Monoclinic Mg10TlAl from first principles

This crystal was derived from Mg10TlIn (C2; itself made from Mg5In by substitution) by replacing In by Al.

How was it computed?
We optimised the atoms and lattice with plane-wave r2SCAN in VASP, keeping the symmetry. We then ran revTPSS (VASP) on the result. For comparison we relaxed it with PBE (VASP) and the machine-learned potential PET-MAD-S 1.6.

Computing times, on virtual CPUs of a shared server
Method | k-points | One run
r2SCAN (VASP) | 6×6×3 | 5 min on 1 CPU
PBE (VASP) | 6×6×3 | 2.6 min on 1 CPU
revTPSS (VASP) | 6×6×3 | 11 min on 1 CPU
PET-MAD-S 1.6 | n/a | under 1 s on 1 CPU
One run is the wall time to compute the 12-atom cell from scratch, at fixed geometry with those k-points, plus any analysis of its bands, orbitals and charges, which differs between methods.

The density of states is a broadened average over interpolated bands, and can be 20% or more from the value at the Fermi level itself.

Where are the atoms?
data_Mg10TlAl
_symmetry_space_group_name_H-M 'C2'
_symmetry_Int_Tables_number 5
_cell_length_a 10.722
_cell_length_b 5.455
_cell_length_c 9.426
_cell_angle_alpha 90
_cell_angle_beta 107.77
_cell_angle_gamma 90
loop_
_atom_site_label
_atom_site_fract_x
_atom_site_fract_y
_atom_site_fract_z
Mg1 0.2451 0.8358 0.2449
Mg2 0.2495 0.3282 0.0801
Mg3 0.2506 0.3348 0.4173
Mg4 0.499 0 0.1614
Mg5 0.0007 0.0018 0.6739
Al1 0 0.0004 0
Tl1 0 0.4986 0.5

What does the calculation predict?
Formation energy (eV/atom): r2SCAN gives 0.003, PBE gives 0.000, PET-MAD-S 1.6 gives −0.004
Volume per atom (Å³): r2SCAN gives 21.87, PBE gives 22.47, PET-MAD-S 1.6 gives 22.09
Bulk modulus (GPa): PET-MAD-S 1.6 gives 40
Density of states within 0.4 eV of E_F (states/eV per atom): r2SCAN gives 0.36, PBE gives 0.41, revTPSS gives 0.40

It has no band gap in r2SCAN, and the states at the Fermi level are mainly Mg s and Mg p.

What is known of its stability?
At 0 K, PET-MAD-S 1.6 finds no imaginary vibration in a supercell of 48 atoms.